Relaxed structures: Y2Cu2In

In Y2Cu2In, every Cu atom was replaced by Li, Co or Zn. Each began in the structure of Y2Cu2In, and the atoms and the lattice relaxed within its symmetry.

Y2Cu2In (P4/mbm), relaxed in PBEsol:
{"group": "P4/mbm", "cell": {"a": 7.388, "c": 3.739}, "sites": [["Cu", "4h", 0.1201, 0.3799, 0.5], ["In", "2b", 0, 0, 0.5], ["Y", "4g", 0.1728, 0.6728, 0]]}

Y2Zn2In (P4/mbm), relaxed in PBEsol:
{"group": "P4/mbm", "cell": {"a": 7.119, "c": 4.327}, "sites": [["In", "2b", 0, 0, 0.5], ["Y", "4g", 0.1725, 0.6725, 0], ["Zn", "4h", 0.1239, 0.3761, 0.5]]}

Y2Li2In (P4/mbm), held on the lattice of Y2Cu2In, relaxed in PBEsol:
{"group": "P4/mbm", "cell": {"a": 7.388, "c": 3.739}, "sites": [["In", "2b", 0, 0, 0.5], ["Li", "4h", 0.1262, 0.3738, 0.5], ["Y", "4g", 0.1779, 0.6779, 0]]}
